Monoclinic Hf3Ti3Mo2Ga4 from first principles

This crystal was built from Ti3MoGa2 (Cmmm) by replacing 50% of the Ti by Hf in an ordered pattern.

Structure relaxed by r2SCAN in a DFT program. Relaxed separately: the hybrid HSE06 and PBEsol.

Computing times, on virtual CPUs of a shared AMD EPYC server
Method | k-points | One run
r2SCAN | 6×6×5 | 2.4 min on 1 CPU
PBEsol | 6×6×5 | 86 s on 1 CPU
r2SCAN+SOC | 6×6×5 | 2 min on 4 CPUs
HSE06 | 6×6×5 | 2.5 min on 8 CPUs
One run is the wall time to compute the 12-atom cell from scratch, at fixed geometry with those k-points, plus any analysis of its bands, orbitals and charges, which differs between methods.

HSE06 tends to make a metal's bands too wide and its moments too large, so a GGA is often nearer to measurement. The density of states is a broadened average over interpolated bands, and can be 20% or more from the value at the Fermi level itself.

The crystal is monoclinic (C2/m). Its primitive cell in POSCAR format:
Hf3Ti3Mo2Ga4
1.0
4.4034 0.0139 3.469
-4.4034 -0.0139 3.469
2.1808 -6.6438 0
Hf Ti Ga Mo
3 3 4 2
Direct
0 0 0
0.6691 0.3309 0.3387
0.3309 0.6691 0.6613
0.5 0.5 0
0.1643 0.8357 0.3327
0.8357 0.1643 0.6673
0.3326 0.1771 0.6872
0.8229 0.6674 0.6872
0.6674 0.8229 0.3128
0.1771 0.3326 0.3128
0.5 0 0
0 0.5 0

Property | r2SCAN | HSE06 | PBEsol
Formation energy (eV/atom) | −0.445 | −0.435 | −0.427
Volume per atom (Å³) | 16.93 | 16.96 | 16.55
Bulk modulus (GPa) | n/a | n/a | 145
Density of states within 0.4 eV of E_F (states/eV per atom) | 0.44 | 0.30 | 0.51
Shear modulus (GPa) | n/a | n/a | 68
Debye temperature from elasticity (K) | n/a | n/a | 346

It has no band gap in r2SCAN, and the states at the Fermi level are mainly Ti d and Hf d. It has none in HSE06 either. The machine-learned potential SevenNet-0 disagrees on the shear modulus, giving 18 GPa.

At 0 K, r2SCAN finds no imaginary vibration at the zone centre. Its r2SCAN energy of mixing from Ti3MoGa2 and Hf3MoGa2 in the Cmmm structure is +30 meV/atom.